Monoclinic GaAl3Sb3As from first principles

GaAl3Sb3As was built from GaAl3Sb4 (Pm; itself made from AlSb by substitution) by replacing 25% of the Sb by As in an ordered pattern.

VASP relaxed the cell in r2SCAN, with PBE PAW potentials (Al, Ga_d, As, Sb), a 450 eV cutoff, Gaussian smearing of 0.02 eV. That geometry also served for the hybrid HSE06 (VASP). A copy was also relaxed with PBEsol (VASP).

Computing times, on virtual CPUs of a shared Intel Xeon server
Method | k-points | One run
r2SCAN (VASP) | 4×6×3 | 2.2 min on 1 CPU
PBEsol (VASP) | 4×6×3 | 66 s on 1 CPU
HSE06 (VASP) | 2×3×2 | 2.9 min on 1 CPU
One run is the wall time to compute the 8-atom cell from scratch, at fixed geometry with those k-points, plus any analysis of its bands, orbitals and charges, which differs between methods.

data_GaAl3Sb3As
_symmetry_space_group_name_H-M 'Pm'
_symmetry_Int_Tables_number 6
_cell_length_a 7.025
_cell_length_b 4.263
_cell_length_c 7.384
_cell_angle_alpha 90
_cell_angle_beta 90.01
_cell_angle_gamma 90
loop_
_atom_site_label
_atom_site_fract_x
_atom_site_fract_y
_atom_site_fract_z
Al1 0.0076 0 0.6823
Al2 0.5041 0 0.334
Al3 0.0082 0.5 0.1496
Ga1 0.4788 0.5 0.8338
As1 0.1234 0.5 0.8312
Sb1 0.6237 0 0.6735
Sb2 0.1256 0 0.3348
Sb3 0.6281 0.5 0.1607

At 0 K, PBEsol finds no imaginary vibration at the zone centre. Its r2SCAN energy of mixing from GaAl3Sb4 and GaAl3As4 in the Pm structure is +24 meV/atom.

Property | Method and value
Band gap (eV) | r2SCAN gives 0.87, HSE06 gives 1.21, PBEsol gives 0.47
Formation energy (eV/atom) | r2SCAN gives −0.299, PBEsol gives −0.155
Volume per atom (Å³) | r2SCAN gives 27.64, PBEsol gives 27.45
Bulk modulus (GPa) | r2SCAN gives 59, PBEsol gives 57

In r2SCAN the gap is direct; the valence edge is mainly Sb p.